Relaxed structures: TiTaSi4

In TiTaSi4, one Ti atom in 5 was replaced by Zr, Mo or W. All runs used one cell of 30 atoms, in which the atoms and the lattice relaxed.

W substituting for Ti in TiTaSi4 (C2), 1 in 5, relaxed in r2SCAN:
30
Lattice="3.5642 -1.7637 6.9262 -3.5642 1.7637 6.9262 -3.5612 -7.0486 0" pbc="T T T"
Ti -1.783 -3.512 1.443
Si -3.564 -7.042 3.396
Si -1.778 -5.282 3.401
Si -3.559 -3.53 3.396
Si -0.013 -3.527 3.431
Si -1.781 -1.762 3.401
Ta -3.562 -5.286 5.42
Ta -0.007 -5.281 5.426
Ta -3.565 -1.762 5.409
Ta 0.002 -1.762 5.409
Si -1.781 -7.057 6.192
Si -5.342 -3.515 6.192
Si -1.786 -3.514 6.168
Si 1.783 -3.526 6.182
Si -1.776 -0.009 6.168
Si 0.002 -7.05 7.795
Si -3.556 -3.51 7.789
Si -0.014 -3.515 7.779
Si -3.549 -0.009 7.779
Si -0.007 -0.014 7.789
Ti -5.332 -5.293 8.384
Ti -1.792 -5.279 8.384
Ti 1.785 -1.775 8.369
W -1.781 -1.762 8.531
Si -1.781 -7.054 10.328
Si -3.562 -5.286 10.347
Si -1.779 -3.551 10.385
Si 0.015 -1.76 10.357
Si -1.784 0.028 10.385
Ta 0.009 -0.007 12.353

W substituting for Ti in TiTaSi4 (C2), 1 in 5, relaxed in PBEsol:
30
Lattice="3.5602 -1.7615 6.8389 -3.5602 1.7615 6.8389 -3.5597 -7.0452 0" pbc="T T T"
Ti -1.782 -3.513 1.409
Si -3.565 -7.04 3.348
Si -3.555 -3.528 3.348
Si -1.78 -5.283 3.357
Si -0.017 -3.525 3.382
Si -1.78 -1.761 3.353
Ta -3.56 -5.284 5.366
Ta -0.012 -5.278 5.369
Ta -3.555 -1.762 5.356
Ta -0.005 -1.761 5.356
Si -1.781 -7.055 6.098
Si -5.339 -3.512 6.098
Si -1.786 -3.517 6.077
Si 1.78 -3.523 6.085
Si -1.774 -0.006 6.077
Si 0 -7.045 7.728
Si -3.558 -3.516 7.72
Si -0.009 -3.518 7.709
Si -3.551 -0.004 7.709
Si -0.002 -0.007 7.72
Ti 1.782 -1.771 8.248
Ti -5.332 -5.291 8.263
Ti -1.788 -5.276 8.263
W -1.78 -1.761 8.393
Si -1.78 -7.046 10.196
Si -3.56 -5.284 10.206
Si 0.017 -1.759 10.22
Si -1.777 -3.548 10.253
Si -1.783 0.026 10.253
Ta 0.012 -0.006 12.208
